Computed properties of V3CrTe6 (R-3)

This crystal was modelled from V2Te3 (R-3; itself made from Ti2Te3 by substitution) by replacing 25% of the V by Cr in an ordered pattern.

We optimised the atoms and lattice with plane-wave PBE in VASP, keeping the symmetry. For comparison we relaxed it with the machine-learned potential PET-OMat-S.

Computing times, on virtual CPUs of a shared server
Method | k-points | One run
PBE (VASP) | 5×5×5 | 3.2 min on 4 CPUs
PET-OMat-S | n/a | under 1 s on 1 CPU
One run is the wall time to compute the 10-atom cell from scratch, at fixed geometry with those k-points, plus any analysis of its bands, orbitals and charges, which differs between methods.

The density of states is a broadened average over interpolated bands, and can be 20% or more from the value at the Fermi level itself. Bulk V3CrTe6 was computed with parallel spins. At its relaxed geometry under PBE, the lower of two antiparallel starts ends about 15 meV per magnetic atom higher, and no other order was tried.

data_V3CrTe6
_symmetry_space_group_name_H-M 'R-3'
_symmetry_Int_Tables_number 148
_cell_length_a 6.86
_cell_length_b 6.86
_cell_length_c 18.445
_cell_angle_alpha 90
_cell_angle_beta 90
_cell_angle_gamma 120
loop_
_atom_site_label
_atom_site_fract_x
_atom_site_fract_y
_atom_site_fract_z
Cr1 0 0 0.5
V1 0 0 0.1662
V2 0 0 0
Te1 0.0032 0.3352 0.25

Property | Method and value
Formation energy (eV/atom) | PBE gives −0.288, PET-OMat-S gives −0.301
Spin moment per atom (μB) | PBE gives 0.91
Volume per atom (Å³) | PBE gives 25.06, PET-OMat-S gives 24.95
Bulk modulus (GPa) | PET-OMat-S gives 47
Density of states within 0.4 eV of E_F (states/eV per atom) | PBE gives 0.73

It has no band gap in PBE, and the states at the Fermi level are mainly V d.

At 0 K, PET-OMat-S finds it unstable, with imaginary vibration in a supercell of 80 atoms (down to 28i cm⁻¹).